Hf2ZrGe2O10 (R3m)

Hf2ZrGe2O10 was derived from Hf2ZrTi2O10 (R3m; itself made from HfO2 by substitution) by replacing Ti by Ge.

We optimised the atoms and lattice with plane-wave PBEsol in VASP, keeping the symmetry. We then ran mBJ (VASP) on the result. For comparison we relaxed it with the machine-learned potential PET-OMat-S.

Computing times, on virtual CPUs of a shared server
Method | k-points | One run
PBEsol (VASP) | 8×8×8 | 1.9 min on 6 CPUs
mBJ (VASP) | 8×8×8 | 4 min on 6 CPUs
PET-OMat-S | n/a | under 1 s on 1 CPU
One run is the wall time to compute the 15-atom cell from scratch, at fixed geometry with those k-points, plus any analysis of its bands, orbitals and charges, which differs between methods.

A machine-learned potential finds that this structure, once disturbed, distorts and gains at least 193 meV per atom.

Property | Method and value
Band gap (eV) | PBEsol gives 1.50, mBJ gives 2.85
Formation energy (eV/atom) | PBEsol gives −2.590
Volume per atom (Å³) | PBEsol gives 10.05, PET-OMat-S gives 10.38
Harmonic-mean electron mass (m_e) | PBEsol gives 0.750
Harmonic-mean hole mass (m_e) | PBEsol gives 1.55

In PBEsol the gap is indirect; the valence edge is mainly O p; the conduction edge is mainly Ge s and O p.

At 0 K, PET-OMat-S finds it unstable, with imaginary vibration at the zone centre (down to 55i cm⁻¹).

data_Hf2ZrGe2O10
_symmetry_space_group_name_H-M 'R3m'
_symmetry_Int_Tables_number 160
_cell_length_a 3.536
_cell_length_b 3.536
_cell_length_c 41.788
_cell_angle_alpha 90
_cell_angle_beta 90
_cell_angle_gamma 120
loop_
_atom_site_label
_atom_site_fract_x
_atom_site_fract_y
_atom_site_fract_z
O1 0 0 0.0493
O2 0 0 0.3513
O3 0 0 0.4446
O4 0 0 0.7451
O5 0 0 0.8487
O6 0 0 0.147
O7 0 0 0.2522
O8 0 0 0.5502
O9 0 0 0.6555
O10 0 0 0.956
Ge1 0 0 0.0037
Ge2 0 0 0.397
Zr1 0 0 0.6039
Hf1 0 0 0.7961
Hf2 0 0 0.1995